Relaxed structures: Mo7RuN8

The amount of Nb in Mo7RuN8 was varied, by putting it in place of one Mo atom (site 3 of 4) in cells of 48 and 16 atoms. In each cell the atoms and the lattice relaxed.

Mo7RuN8 (P-3m1), relaxed in rSCAN (VASP):
{"group": "P-3m1", "cell": {"a": 2.849, "c": 22.672}, "sites": [["Mo", "1a", 0, 0, 0], ["Mo", "2c", 0, 0, 0.1255], ["Mo", "2c", 0, 0, 0.251], ["Mo", "2c", 0, 0, 0.3763], ["N", "2d", "1/3", "2/3", 0.3158], ["N", "2d", "1/3", "2/3", 0.4343], ["N", "2d", "1/3", "2/3", 0.8144], ["N", "2d", "1/3", "2/3", 0.9348], ["Ru", "1b", 0, 0, 0.5]]}

Nb substituting for Mo (site 3 of 4) in Mo7RuN8 (P-3m1), 4.76% Nb, relaxed in PBEsol (VASP):
{"group": "P31m", "cell": {"a": 4.916, "c": 22.557}, "sites": [["Mo", "1a", 0, 0, 0.1248], ["Mo", "1a", 0, 0, 0.3767], ["Mo", "1a", 0, 0, 0.6241], ["Mo", "1a", 0, 0, 0.7493], ["Mo", "1a", 0, 0, 0.8745], ["Mo", "1a", 0, 0, 0.9996], ["Mo", "2b", "1/3", "2/3", 0.1246], ["Mo", "2b", "1/3", "2/3", 0.2508], ["Mo", "2b", "1/3", "2/3", 0.3768], ["Mo", "2b", "1/3", "2/3", 0.624], ["Mo", "2b", "1/3", "2/3", 0.7492], ["Mo", "2b", "1/3", "2/3", 0.8744], ["Mo", "2b", "1/3", "2/3", 0.9995], ["N", "3c", 0, 0.3331, 0.4348], ["N", "3c", 0, 0.3332, 0.814], ["N", "3c", 0, 0.3333, 0.935], ["N", "3c", 0, 0.3348, 0.316], ["N", "3c", 0, 0.6653, 0.1851], ["N", "3c", 0, 0.6666, 0.5658], ["N", "3c", 0, 0.6667, 0.685], ["N", "3c", 0, 0.6671, 0.0643], ["Nb", "1a", 0, 0, 0.2508], ["Ru", "1a", 0, 0, 0.5009], ["Ru", "2b", "1/3", "2/3", 0.5004]]}

Nb substituting for Mo (site 3 of 4) in Mo7RuN8 (P-3m1), 14.3% Nb, relaxed in PBEsol (VASP):
16
Lattice="2.8424 0 0 -1.4212 2.4616 0 0 0 22.6277" pbc="T T T"
Mo 0 0 0.029
N 1.421 0.821 1.485
Mo 0 0 2.851
N 1.421 0.821 4.214
Mo 0 0 5.674
N 0 1.641 7.122
Mo 0 0 8.496
N 0 1.641 9.808
Ru 0 0 11.285
N 1.421 0.821 12.773
Mo 0 0 14.077
N 1.421 0.821 15.437
Nb 0 0 16.953
N 0 1.641 18.478
Mo 0 0 19.831
N 0 1.641 21.195

Nb substituting for Mo (site 3 of 4) in Mo7RuN8 (P-3m1), 14.3% Nb, relaxed in rSCAN (VASP):
16
Lattice="2.8597 0 0 -1.4299 2.4766 0 0 0 22.7769" pbc="T T T"
Mo 0 0 0.042
N 1.43 0.826 1.512
Mo 0 0 2.878
N 1.43 0.826 4.244
Mo 0 0 5.714
N 0 1.651 7.185
Mo 0 0 8.553
N 0 1.651 9.865
Ru 0 0 11.351
N 1.43 0.826 12.837
Mo 0 0 14.145
N 1.43 0.826 15.491
Nb 0 0 17.059
N 0 1.651 18.633
Mo 0 0 19.977
N 0 1.651 21.341
